Relaxed structures: VRuIr6

One point defect at a time was put into VRuIr6: V-on-Ru antisite; Ir-on-Ru antisite. The perfect cell has 32 atoms. Its lattice was held, and the atoms relaxed.

VRuIr6 (P4/mmm), relaxed in PBEsol:
{"group": "P4/mmm", "cell": {"a": 5.38, "c": 3.806}, "sites": [["Ir", "2f", 0, 0.5, 0], ["Ir", "4k", 0.249, 0.249, 0.5], ["Ru", "1c", 0.5, 0.5, 0], ["V", "1a", 0, 0, 0]]}

A neutral V-on-Ru antisite in VRuIr6 (P4/mmm), 32-atom cell, relaxed in r2SCAN:
{"group": "I4/mmm", "cell": {"a": 10.806, "c": 7.637}, "sites": [["Ir", "8i", 0, 0.2503, 0], ["Ir", "8j", 0, 0.2494, 0.5], ["Ir", "16k", 0.1257, 0.3743, 0.25], ["Ir", "16m", 0.1248, 0.1248, 0.2514], ["Ru", "2a", 0, 0, 0], ["Ru", "4c", 0, 0.5, 0], ["V", "2b", 0, 0, 0.5], ["V", "8h", 0.2496, 0.2496, 0.5]]}

A neutral V-on-Ru antisite in VRuIr6 (P4/mmm), 32-atom cell, relaxed in PBEsol:
{"group": "I4/mmm", "cell": {"a": 10.759, "c": 7.611}, "sites": [["Ir", "8i", 0, 0.2504, 0], ["Ir", "8j", 0, 0.2494, 0.5], ["Ir", "16k", 0.1256, 0.3744, 0.25], ["Ir", "16m", 0.125, 0.125, 0.2513], ["Ru", "2a", 0, 0, 0], ["Ru", "4c", 0, 0.5, 0], ["V", "2b", 0, 0, 0.5], ["V", "8h", 0.2498, 0.2498, 0.5]]}

A neutral Ir-on-Ru antisite in VRuIr6 (P4/mmm), 32-atom cell, relaxed in r2SCAN:
{"group": "I4/mmm", "cell": {"a": 10.806, "c": 7.637}, "sites": [["Ir", "2b", 0, 0, 0.5], ["Ir", "8i", 0, 0.2502, 0], ["Ir", "8j", 0, 0.2507, 0.5], ["Ir", "16k", 0.1254, 0.3746, 0.25], ["Ir", "16m", 0.126, 0.126, 0.2488], ["Ru", "2a", 0, 0, 0], ["Ru", "4c", 0, 0.5, 0], ["V", "8h", 0.2493, 0.2493, 0]]}

A neutral Ir-on-Ru antisite in VRuIr6 (P4/mmm), 32-atom cell, relaxed in PBEsol:
{"group": "I4/mmm", "cell": {"a": 10.759, "c": 7.611}, "sites": [["Ir", "2b", 0, 0, 0.5], ["Ir", "8i", 0, 0.2501, 0], ["Ir", "8j", 0, 0.2507, 0.5], ["Ir", "16k", 0.1254, 0.3746, 0.25], ["Ir", "16m", 0.126, 0.126, 0.2488], ["Ru", "2a", 0, 0, 0], ["Ru", "4c", 0, 0.5, 0], ["V", "8h", 0.2494, 0.2494, 0]]}
